Relaxed structures: Ba3NbFe2S9

Hydrostatic pressure was applied to Ba3NbFe2S9. The atoms and the lattice relaxed at each pressure.

Ba3NbFe2S9 (P-3m1), spin-polarized, unstable to distortion according to a learned potential, relaxed in HSE06:
{"group": "P-3m1", "cell": {"a": 6.822, "c": 8.386}, "sites": [["Ba", "1a", 0, 0, 0], ["Ba", "2d", "1/3", "2/3", 0.3304], ["Fe", "2d", "1/3", "2/3", 0.8428], ["Nb", "1b", 0, 0, 0.5], ["S", "3e", 0, 0.5, 0], ["S", "6i", 0.1676, 0.3353, 0.6659]]}

Ba3NbFe2S9 (P-3m1), at 0.5 GPa, spin-polarized, relaxed in r2SCAN:
{"group": "P-3m1", "cell": {"a": 6.766, "c": 8.351}, "sites": [["Ba", "1a", 0, 0, 0], ["Ba", "2d", "1/3", "2/3", 0.3322], ["Fe", "2d", "1/3", "2/3", 0.844], ["Nb", "1b", 0, 0, 0.5], ["S", "3e", 0, 0.5, 0], ["S", "6i", 0.169, 0.3381, 0.6681]]}

Ba3NbFe2S9 (P-3m1), at 0.5 GPa, spin-polarized, relaxed in PBEsol:
{"group": "P-3m1", "cell": {"a": 6.631, "c": 8.103}, "sites": [["Ba", "1a", 0, 0, 0], ["Ba", "2d", "1/3", "2/3", 0.3337], ["Fe", "2d", "1/3", "2/3", 0.8519], ["Nb", "1b", 0, 0, 0.5], ["S", "3e", 0, 0.5, 0], ["S", "6i", 0.1717, 0.3434, 0.6711]]}

Ba3NbFe2S9 (P-3m1), at 0.5 GPa, spin-polarized, relaxed in HSE06:
{"group": "P-3m1", "cell": {"a": 6.801, "c": 8.369}, "sites": [["Ba", "1a", 0, 0, 0], ["Ba", "2d", "1/3", "2/3", 0.3295], ["Fe", "2d", "1/3", "2/3", 0.8424], ["Nb", "1b", 0, 0, 0.5], ["S", "3e", 0, 0.5, 0], ["S", "6i", 0.1678, 0.3356, 0.6661]]}

Ba3NbFe2S9 (P-3m1), at 1 GPa, spin-polarized, relaxed in r2SCAN:
{"group": "P-3m1", "cell": {"a": 6.75, "c": 8.33}, "sites": [["Ba", "1a", 0, 0, 0], ["Ba", "2d", "1/3", "2/3", 0.3323], ["Fe", "2d", "1/3", "2/3", 0.8442], ["Nb", "1b", 0, 0, 0.5], ["S", "3e", 0, 0.5, 0], ["S", "6i", 0.1692, 0.3384, 0.6683]]}

Ba3NbFe2S9 (P-3m1), at 1 GPa, spin-polarized, relaxed in PBEsol:
{"group": "P-3m1", "cell": {"a": 6.616, "c": 8.084}, "sites": [["Ba", "1a", 0, 0, 0], ["Ba", "2d", "1/3", "2/3", 0.3336], ["Fe", "2d", "1/3", "2/3", 0.852], ["Nb", "1b", 0, 0, 0.5], ["S", "3e", 0, 0.5, 0], ["S", "6i", 0.1719, 0.3437, 0.6713]]}

Ba3NbFe2S9 (P-3m1), at 1 GPa, spin-polarized, relaxed in HSE06:
{"group": "P-3m1", "cell": {"a": 6.781, "c": 8.352}, "sites": [["Ba", "1a", 0, 0, 0], ["Ba", "2d", "1/3", "2/3", 0.3294], ["Fe", "2d", "1/3", "2/3", 0.842], ["Nb", "1b", 0, 0, 0.5], ["S", "3e", 0, 0.5, 0], ["S", "6i", 0.168, 0.336, 0.6663]]}

Ba3NbFe2S9 (P-3m1), at 2 GPa, spin-polarized, relaxed in r2SCAN:
{"group": "P-3m1", "cell": {"a": 6.72, "c": 8.289}, "sites": [["Ba", "1a", 0, 0, 0], ["Ba", "2d", "1/3", "2/3", 0.3325], ["Fe", "2d", "1/3", "2/3", 0.8446], ["Nb", "1b", 0, 0, 0.5], ["S", "3e", 0, 0.5, 0], ["S", "6i", 0.1695, 0.3389, 0.6687]]}

Ba3NbFe2S9 (P-3m1), at 2 GPa, spin-polarized, relaxed in PBEsol:
{"group": "P-3m1", "cell": {"a": 6.589, "c": 8.049}, "sites": [["Ba", "1a", 0, 0, 0], ["Ba", "2d", "1/3", "2/3", 0.3333], ["Fe", "2d", "1/3", "2/3", 0.8523], ["Nb", "1b", 0, 0, 0.5], ["S", "3e", 0, 0.5, 0], ["S", "6i", 0.1721, 0.3442, 0.6715]]}

Ba3NbFe2S9 (P-3m1), at 2 GPa, spin-polarized, relaxed in HSE06:
{"group": "P-3m1", "cell": {"a": 6.742, "c": 8.321}, "sites": [["Ba", "1a", 0, 0, 0], ["Ba", "2d", "1/3", "2/3", 0.3295], ["Fe", "2d", "1/3", "2/3", 0.8408], ["Nb", "1b", 0, 0, 0.5], ["S", "3e", 0, 0.5, 0], ["S", "6i", 0.1684, 0.3367, 0.6665]]}
